Relaxed structures: Ba2TiSnO6

Biaxial strain was applied to Ba2TiSnO6 in the (110) plane. Positive strain is tensile. The atoms and the rest of the lattice relaxed, so that the only stress is the imposed one.

Ba2TiSnO6 (Fm-3m), +0.75% biaxial strain in the (110) plane, relaxed in PBE (VASP):
{"group": "Immm", "cell": {"a": 5.771, "b": 5.84, "c": 8.259}, "sites": [["Ba", "4j", 0, 0.5, 0.2502], ["O", "4i", 0, 0, 0.2436], ["O", "8n", 0.2437, 0.2431, 0], ["Sn", "2c", 0, 0, 0.5], ["Ti", "2a", 0, 0, 0]]}

Ba2TiSnO6 (Fm-3m), +1.5% biaxial strain in the (110) plane, relaxed in PBE (VASP):
{"group": "Immm", "cell": {"a": 5.745, "b": 5.884, "c": 8.321}, "sites": [["Ba", "4j", 0, 0.5, 0.2505], ["O", "4i", 0, 0, 0.2437], ["O", "8n", 0.244, 0.2427, 0], ["Sn", "2c", 0, 0, 0.5], ["Ti", "2a", 0, 0, 0]]}

Ba2TiSnO6 (Fm-3m), +2.25% biaxial strain in the (110) plane, relaxed in PBE (VASP):
{"group": "Immm", "cell": {"a": 5.721, "b": 5.927, "c": 8.382}, "sites": [["Ba", "4j", 0, 0.5, 0.2509], ["O", "4i", 0, 0, 0.2439], ["O", "8n", 0.2442, 0.2422, 0], ["Sn", "2c", 0, 0, 0.5], ["Ti", "2a", 0, 0, 0]]}

Ba2TiSnO6 (Fm-3m), +2.25% biaxial strain in the (110) plane, other dimensions held, relaxed in PBE (VASP):
{"group": "Immm", "cell": {"a": 5.797, "b": 5.927, "c": 8.382}, "sites": [["Ba", "4j", 0, 0.5, 0.2506], ["O", "4i", 0, 0, 0.2437], ["O", "8n", 0.2438, 0.2426, 0], ["Sn", "2c", 0, 0, 0.5], ["Ti", "2a", 0, 0, 0]]}
